Relaxed structures: RhCu8

In RhCu8, one Cu atom in 24 (next to 10 Cu and 2 Rh) was replaced by Li, Ag or Pt. All runs used one cell of 27 atoms, in which the atoms and the lattice relaxed.

RhCu8 (I4/mmm), relaxed in HSE06:
{"group": "I4/mmm", "cell": {"a": 7.697, "c": 3.699}, "sites": [["Cu", "8h", 0.1684, 0.1684, 0.5], ["Cu", "8i", 0, 0.3351, 0], ["Rh", "2a", 0, 0, 0]]}

Li substituting for Cu (next to 10 Cu and 2 Rh) in RhCu8 (I4/mmm), 1 in 24, relaxed in r2SCAN:
{"group": "Fmm2", "cell": {"a": 10.82, "b": 10.904, "c": 10.757}, "sites": [["Cu", "4a", 0, 0, 0.6696], ["Cu", "8c", 0, 0.1674, 0.8309], ["Cu", "8c", 0, 0.1675, 0.1689], ["Cu", "8d", 0.1678, 0, 0.1676], ["Cu", "8d", 0.1689, 0, 0.8321], ["Cu", "8d", 0.1702, 0, 0.5004], ["Cu", "16e", 0.1681, 0.1663, 0.6678], ["Cu", "16e", 0.1684, 0.1671, 0.3319], ["Cu", "16e", 0.1691, 0.167, 0], ["Li", "4a", 0, 0, 0.3329], ["Rh", "4a", 0, 0, 0.0005], ["Rh", "8c", 0, 0.1649, 0.499]]}

Li substituting for Cu (next to 10 Cu and 2 Rh) in RhCu8 (I4/mmm), 1 in 24, relaxed in PBEsol:
{"group": "Fmm2", "cell": {"a": 10.78, "b": 10.852, "c": 10.724}, "sites": [["Cu", "4a", 0, 0, 0.3306], ["Cu", "8c", 0, 0.1674, 0.1689], ["Cu", "8c", 0, 0.1674, 0.8311], ["Cu", "8d", 0.1678, 0, 0.8324], ["Cu", "8d", 0.1688, 0, 0.1678], ["Cu", "8d", 0.1699, 0, 0.4997], ["Cu", "16e", 0.168, 0.1663, 0.3322], ["Cu", "16e", 0.1683, 0.1671, 0.668], ["Cu", "16e", 0.169, 0.167, 0], ["Li", "4a", 0, 0, 0.6677], ["Rh", "4a", 0, 0, 0.9994], ["Rh", "8c", 0, 0.165, 0.5009]]}

Li substituting for Cu (next to 10 Cu and 2 Rh) in RhCu8 (I4/mmm), 1 in 24, relaxed in HSE06:
{"group": "Fmm2", "cell": {"a": 10.914, "b": 11.089, "c": 10.871}, "sites": [["Cu", "4a", 0, 0, 0.3315], ["Cu", "8c", 0, 0.1674, 0.1681], ["Cu", "8c", 0, 0.1674, 0.8323], ["Cu", "8d", 0.1672, 0, 0.8329], ["Cu", "8d", 0.1683, 0, 0.1675], ["Cu", "8d", 0.1693, 0, 0.4997], ["Cu", "16e", 0.1677, 0.1663, 0.3327], ["Cu", "16e", 0.168, 0.1671, 0.6675], ["Cu", "16e", 0.1681, 0.167, 0.0001], ["Li", "4a", 0, 0, 0.6651], ["Rh", "4a", 0, 0, 0.9996], ["Rh", "8c", 0, 0.1649, 0.5009]]}

Ag substituting for Cu (next to 10 Cu and 2 Rh) in RhCu8 (I4/mmm), 1 in 24, relaxed in r2SCAN:
{"group": "Fmm2", "cell": {"a": 10.738, "b": 11.026, "c": 10.921}, "sites": [["Ag", "4a", 0, 0, 0.3264], ["Cu", "4a", 0, 0, 0.6696], ["Cu", "8c", 0, 0.166, 0.8314], ["Cu", "8c", 0, 0.1699, 0.1662], ["Cu", "8d", 0.1686, 0, 0.8327], ["Cu", "8d", 0.1688, 0, 0.5021], ["Cu", "8d", 0.1729, 0, 0.1639], ["Cu", "16e", 0.1678, 0.1668, 0.6686], ["Cu", "16e", 0.1697, 0.1698, 0.3325], ["Cu", "16e", 0.1704, 0.166, 0.0002], ["Rh", "4a", 0, 0, 0.0007], ["Rh", "8c", 0, 0.1699, 0.5027]]}

Ag substituting for Cu (next to 10 Cu and 2 Rh) in RhCu8 (I4/mmm), 1 in 24, relaxed in PBEsol:
{"group": "Fmm2", "cell": {"a": 10.711, "b": 10.963, "c": 10.875}, "sites": [["Ag", "4a", 0, 0, 0.3269], ["Cu", "4a", 0, 0, 0.6694], ["Cu", "8c", 0, 0.166, 0.8315], ["Cu", "8c", 0, 0.1696, 0.1663], ["Cu", "8d", 0.1685, 0, 0.8327], ["Cu", "8d", 0.1687, 0, 0.502], ["Cu", "8d", 0.1725, 0, 0.1641], ["Cu", "16e", 0.1677, 0.1668, 0.6685], ["Cu", "16e", 0.1696, 0.1696, 0.3326], ["Cu", "16e", 0.1702, 0.166, 0.0001], ["Rh", "4a", 0, 0, 0.0007], ["Rh", "8c", 0, 0.1699, 0.5026]]}

Ag substituting for Cu (next to 10 Cu and 2 Rh) in RhCu8 (I4/mmm), 1 in 24, relaxed in HSE06:
{"group": "Fmm2", "cell": {"a": 10.821, "b": 11.219, "c": 11.03}, "sites": [["Ag", "4a", 0, 0, 0.327], ["Cu", "4a", 0, 0, 0.6685], ["Cu", "8c", 0, 0.166, 0.8326], ["Cu", "8c", 0, 0.1694, 0.1653], ["Cu", "8d", 0.1678, 0, 0.502], ["Cu", "8d", 0.1681, 0, 0.8333], ["Cu", "8d", 0.1723, 0, 0.1634], ["Cu", "16e", 0.1673, 0.1668, 0.6681], ["Cu", "16e", 0.1691, 0.1697, 0.3331], ["Cu", "16e", 0.1692, 0.1661, 0.0001], ["Rh", "4a", 0, 0, 0.0008], ["Rh", "8c", 0, 0.1696, 0.5026]]}

Pt substituting for Cu (next to 10 Cu and 2 Rh) in RhCu8 (I4/mmm), 1 in 24, relaxed in r2SCAN:
{"group": "Fmm2", "cell": {"a": 10.68, "b": 11.015, "c": 10.943}, "sites": [["Cu", "4a", 0, 0, 0.6694], ["Cu", "8c", 0, 0.1653, 0.8308], ["Cu", "8c", 0, 0.1682, 0.1669], ["Cu", "8d", 0.168, 0, 0.8322], ["Cu", "8d", 0.1695, 0, 0.5021], ["Cu", "8d", 0.171, 0, 0.1655], ["Cu", "16e", 0.1677, 0.167, 0.6683], ["Cu", "16e", 0.1691, 0.1689, 0.3322], ["Cu", "16e", 0.1701, 0.1661, 0.9998], ["Pt", "4a", 0, 0, 0.3299], ["Rh", "4a", 0, 0, 0.9996], ["Rh", "8c", 0, 0.1702, 0.5026]]}

Pt substituting for Cu (next to 10 Cu and 2 Rh) in RhCu8 (I4/mmm), 1 in 24, relaxed in PBEsol:
{"group": "Fmm2", "cell": {"a": 10.663, "b": 10.954, "c": 10.891}, "sites": [["Cu", "4a", 0, 0, 0.6692], ["Cu", "8c", 0, 0.1654, 0.8309], ["Cu", "8c", 0, 0.1682, 0.1669], ["Cu", "8d", 0.1679, 0, 0.8322], ["Cu", "8d", 0.1695, 0, 0.5021], ["Cu", "8d", 0.1706, 0, 0.1656], ["Cu", "16e", 0.1677, 0.1669, 0.6682], ["Cu", "16e", 0.1691, 0.1688, 0.3322], ["Cu", "16e", 0.1699, 0.1661, 0.9998], ["Pt", "4a", 0, 0, 0.3303], ["Rh", "4a", 0, 0, 0.9997], ["Rh", "8c", 0, 0.17, 0.5023]]}

Pt substituting for Cu (next to 10 Cu and 2 Rh) in RhCu8 (I4/mmm), 1 in 24, relaxed in HSE06:
{"group": "Fmm2", "cell": {"a": 10.723, "b": 11.184, "c": 11.092}, "sites": [["Cu", "4a", 0, 0, 0.6685], ["Cu", "8c", 0, 0.1652, 0.8321], ["Cu", "8c", 0, 0.1675, 0.1663], ["Cu", "8d", 0.1677, 0, 0.8327], ["Cu", "8d", 0.1687, 0, 0.502], ["Cu", "8d", 0.1698, 0, 0.1655], ["Cu", "16e", 0.1671, 0.1671, 0.6678], ["Cu", "16e", 0.1683, 0.1685, 0.3324], ["Cu", "16e", 0.169, 0.1662, 0.9997], ["Pt", "4a", 0, 0, 0.3307], ["Rh", "4a", 0, 0, 0.9995], ["Rh", "8c", 0, 0.1698, 0.5023]]}
